Crystal record: Rb4AuI2Cl (P-1)

This crystal was built from Rb4AuI2Cl (P2/m) by rearranging the I and Au atoms into a pattern of space group P-1.

Method
Structure relaxed by HSE06 in the program VASP. Relaxed separately: r2SCAN (VASP) and the machine-learned potential PET-OMat-S.

Computing times, on virtual CPUs of a shared Intel Xeon server
Method | k-points | One run
HSE06 (VASP) | 2×2×2 | 12 min on 16 CPUs
r2SCAN (VASP) | 4×4×4 | 9.3 min on 16 CPUs
TM (VASP) | 4×4×4 | 51 min on 12 CPUs
RS-DDH (VASP) | 2×2×2 | 10 min on 16 CPUs
PET-OMat-S | n/a | under 1 s on 1 CPU
One run is the wall time to compute the 16-atom cell from scratch, at fixed geometry with those k-points, plus any analysis of its bands, orbitals and charges, which differs between methods. One run of RS-DDH (VASP) leaves out the run for its permittivity. Semilocal runs correct the energies, forces and stresses of HSE06 (VASP) for a coarse k-mesh, and a single run's time leaves them out.

Spin-orbit coupling is left out of the properties listed below, though the crystal holds I. The formation energy's elemental references include the I2 molecule. The HSE06 k-mesh is coarse, which can put its gap about 0.05 eV off.

Properties
Property | HSE06 | r2SCAN | PET-OMat-S
Band gap (eV) | 3.72 | 3.54 | n/a
Formation energy (eV/atom) | −1.396 | −1.521 | −1.379
Volume per atom (Å³) | 46.62 | 45.17 | 47.24
Bulk modulus (GPa) | n/a | n/a | 9

The hybrid RS-DDH in the program VASP disagrees on the band gap, giving 4.87 eV.

Stability
At 0 K, PET-OMat-S finds no imaginary vibration at the zone centre. In HSE06 another ordering, of space group P2/m, lies 5 meV/atom lower.

Structure
The crystal is triclinic (P-1). Its primitive cell in POSCAR format:
Rb4AuI2Cl
1.0
0.0043 -10.1576 -0.0025
8.8229 -5.0825 0.0097
-2.9332 5.0821 8.3222
Cl Rb I Au
2 8 4 2
Direct
0 0 0.5
0.5 0 0.5
0.2505 0.2323 0.7385
0.7527 0.2346 0.7346
0.7495 0.7677 0.2615
0.2473 0.7654 0.2654
0.7568 0.2364 0.2568
0.2612 0.2388 0.2545
0.7388 0.7612 0.7455
0.2432 0.7636 0.7432
0.5 0.5 0
0 0.5 0.5
0.5 0.5 0.5
0 0 0
0 0.5 0
0.5 0 0